Crystal record: KNaGa3 (I4/mmm)

KNaGa3 was derived from K2Ga3 (I4/mmm) by replacing 50% of the K by Na in an ordered pattern.

Structure relaxed by LDA in a DFT program. Relaxed separately: the machine-learned potential PET-MAD-S 1.6 and r2SCAN.

Computing times, on virtual CPUs of a shared Intel Xeon (Granite Rapids) server
Method | k-points | One run
LDA | 6×6×6 | 67 s on 1 CPU
r2SCAN | 6×6×6 | 70 s on 1 CPU
PET-MAD-S 1.6 | n/a | under 1 s on 1 CPU
One run is the wall time to compute the 10-atom cell from scratch, at fixed geometry with those k-points, plus any analysis of its bands, orbitals and charges, which differs between methods.

The density of states is a broadened average over interpolated bands, and can be 20% or more from the value at the Fermi level itself.

The crystal is tetragonal (I4/mmm). Its primitive cell in extended XYZ format, in Å:
10
Lattice="0 5.8649 0 5.8649 0 0 2.9325 2.9325 -6.9358" pbc="T T T"
K 2.932 2.932 -1.546
K 5.865 5.865 -5.39
Na 2.932 5.865 -3.468
Na 5.865 2.932 -3.468
Ga 0 1.739 0
Ga 2.932 2.932 -4.893
Ga 1.739 0 0
Ga 0 4.126 0
Ga 5.865 5.865 -2.042
Ga 4.126 0 0

At 0 K, LDA finds no imaginary vibration at the zone centre, though PET-MAD-S 1.6 finds it unstable, with imaginary vibration in a supercell of 80 atoms (down to 41i cm⁻¹).

Formation energy (eV/atom): LDA gives −0.142, PET-MAD-S 1.6 gives −0.197
Volume per atom (Å³): LDA gives 23.86, PET-MAD-S 1.6 gives 25.28, r2SCAN gives 25.42
Bulk modulus (GPa): LDA gives 32, PET-MAD-S 1.6 gives 31
Density of states within 0.4 eV of E_F (states/eV per atom): LDA gives 0.20, r2SCAN gives 0.13
Shear modulus (GPa): LDA gives 15, PET-MAD-S 1.6 gives 19

It has no band gap in LDA, and the states at the Fermi level are mainly Ga p.